Relaxed structures: CaI2

Films of CaI2 with (001) faces were cut to different thicknesses. Each has the bulk's composition, and bare surfaces. The in-plane lattice was held at the bulk's, and all atoms relaxed.

CaI2 (Pnnm), relaxed in r2SCAN (VASP):
{"group": "Pnnm", "cell": {"a": 7.146, "b": 7.6, "c": 4.628}, "sites": [["Ca", "2a", 0, 0, 0], ["I", "4g", 0.2416, 0.1606, 0.5]]}

CaI2 (Pnnm), relaxed in LDA (CP2K):
{"group": "Pnnm", "cell": {"a": 6.86, "b": 7.407, "c": 4.482}, "sites": [["Ca", "2a", 0, 0, 0], ["I", "4g", 0.2436, 0.6487, 0]]}

The (001) surface of CaI2 (Pnnm), 4.5 Å film, relaxed in r2SCAN (VASP):
6
Lattice="7.1467 0 0 0 7.5996 0 0 0 15.2749" pbc="T T F"
I 5.368 1.903 6.082
I 1.779 5.697 6.082
Ca 0 0 7.644
Ca 3.573 3.8 7.631
I 1.795 1.897 9.192
I 5.352 5.703 9.192

The (001) surface of CaI2 (Pnnm), 4.5 Å film, relaxed in PBEsol (VASP):
6
Lattice="7.0146 0 0 0 7.4893 0 0 0 15.2749" pbc="T T F"
I 5.275 1.883 6.077
I 1.74 5.606 6.077
Ca 0 0 7.639
Ca 3.507 3.745 7.635
I 1.767 1.861 9.198
I 5.247 5.628 9.198

The (001) surface of CaI2 (Pnnm), 4.5 Å film, relaxed in LDA (CP2K):
6
Lattice="6.8601 0 0 0 7.4044 0 0 0 15.2749" pbc="T T F"
I 5.164 1.871 6.064
I 1.696 5.533 6.064
Ca 0 0 7.635
Ca 3.43 3.702 7.64
I 1.734 1.831 9.211
I 5.126 5.574 9.211

The (001) surface of CaI2 (Pnnm), 6.8 Å film, relaxed in r2SCAN (VASP):
9
Lattice="7.1467 0 0 0 7.5996 0 0 0 17.5498" pbc="T T F"
I 5.251 2.356 6.393
I 1.896 5.244 6.393
Ca 0 0 6.689
I 1.79 1.272 8.775
Ca 3.573 3.8 8.775
I 5.356 6.328 8.775
Ca 0 0 10.861
I 5.251 2.356 11.156
I 1.896 5.244 11.156

The (001) surface of CaI2 (Pnnm), 6.8 Å film, relaxed in PBEsol (VASP):
9
Lattice="7.0146 0 0 0 7.4893 0 0 0 17.5498" pbc="T T F"
I 5.171 2.355 6.434
I 1.844 5.134 6.434
Ca 0 0 6.718
I 1.818 1.19 8.775
Ca 3.507 3.745 8.775
I 5.197 6.3 8.775
Ca 0 0 10.831
I 5.171 2.355 11.116
I 1.844 5.134 11.116

The (001) surface of CaI2 (Pnnm), 6.8 Å film, relaxed in LDA (CP2K):
9
Lattice="6.8601 0 0 0 7.4044 0 0 0 17.5498" pbc="T T F"
I 5.101 2.392 6.461
I 1.759 5.013 6.461
Ca 0 0 6.725
I 1.831 1.124 8.775
Ca 3.43 3.702 8.775
I 5.029 6.281 8.775
Ca 0 0 10.825
I 5.101 2.392 11.089
I 1.759 5.013 11.089

The (001) surface of CaI2 (Pnnm), 9.1 Å film, relaxed in r2SCAN (VASP):
12
Lattice="7.1467 0 0 0 7.5996 0 0 0 19.8247" pbc="T T F"
I 5.264 2.292 6.231
I 1.883 5.308 6.231
Ca 0 0 6.927
Ca 3.573 3.8 8.387
I 1.76 1.276 9.004
I 5.386 6.324 9.004
I 5.334 2.524 10.821
I 1.813 5.076 10.821
Ca 0 0 11.438
Ca 3.573 3.8 12.898
I 1.691 1.508 13.593
I 5.456 6.092 13.593

The (001) surface of CaI2 (Pnnm), 9.1 Å film, relaxed in PBEsol (VASP):
12
Lattice="7.0146 0 0 0 7.4893 0 0 0 19.8247" pbc="T T F"
I 5.18 2.276 6.275
I 1.835 5.214 6.275
Ca 0 0 6.995
Ca 3.507 3.745 8.404
I 1.779 1.212 9.049
I 5.236 6.278 9.049
I 5.286 2.533 10.775
I 1.728 4.956 10.775
Ca 0 0 11.421
Ca 3.507 3.745 12.829
I 1.672 1.469 13.55
I 5.342 6.02 13.55

The (001) surface of CaI2 (Pnnm), 9.1 Å film, relaxed in LDA (CP2K):
12
Lattice="6.8601 0 0 0 7.4044 0 0 0 19.8247" pbc="T T F"
I 5.117 2.327 6.323
I 1.743 5.078 6.323
Ca 0 0 7.002
Ca 3.43 3.702 8.444
I 1.799 1.134 9.05
I 5.061 6.27 9.05
I 5.229 2.568 10.775
I 1.631 4.837 10.775
Ca 0 0 11.381
Ca 3.43 3.702 12.823
I 1.687 1.375 13.502
I 5.173 6.029 13.502

The (001) surface of CaI2 (Pnnm), 11.4 Å film, relaxed in r2SCAN (VASP):
15
Lattice="7.1467 0 0 0 7.5996 0 0 0 22.0996" pbc="T T F"
I 5.262 2.345 6.296
I 1.885 5.254 6.296
Ca 0 0 6.741
Ca 3.573 3.8 8.569
I 1.776 1.253 8.828
I 5.37 6.347 8.828
Ca 0 0 11.05
I 5.238 2.567 11.05
I 1.908 5.032 11.05
I 1.776 1.253 13.272
I 5.37 6.347 13.272
Ca 3.573 3.8 13.531
Ca 0 0 15.358
I 5.262 2.345 15.803
I 1.885 5.254 15.803

The (001) surface of CaI2 (Pnnm), 11.4 Å film, relaxed in PBEsol (VASP):
15
Lattice="7.0146 0 0 0 7.4893 0 0 0 22.0996" pbc="T T F"
I 5.181 2.34 6.367
I 1.833 5.149 6.367
Ca 0 0 6.813
Ca 3.507 3.745 8.609
I 1.799 1.184 8.871
I 5.216 6.306 8.871
Ca 0 0 11.05
I 5.171 2.565 11.05
I 1.844 4.924 11.05
I 1.799 1.184 13.229
I 5.216 6.306 13.229
Ca 3.507 3.745 13.49
Ca 0 0 15.287
I 5.181 2.34 15.732
I 1.833 5.149 15.732

The (001) surface of CaI2 (Pnnm), 11.4 Å film, relaxed in LDA (CP2K):
15
Lattice="6.8601 0 0 0 7.4044 0 0 0 22.0996" pbc="T T F"
I 5.116 2.383 6.437
I 1.744 5.022 6.437
Ca 0 0 6.848
Ca 3.43 3.702 8.659
I 1.815 1.116 8.897
I 5.045 6.289 8.897
Ca 0 0 11.05
I 5.127 2.595 11.05
I 1.733 4.809 11.05
I 1.815 1.116 13.202
I 5.045 6.289 13.202
Ca 3.43 3.702 13.44
Ca 0 0 15.252
I 5.116 2.383 15.662
I 1.744 5.022 15.662
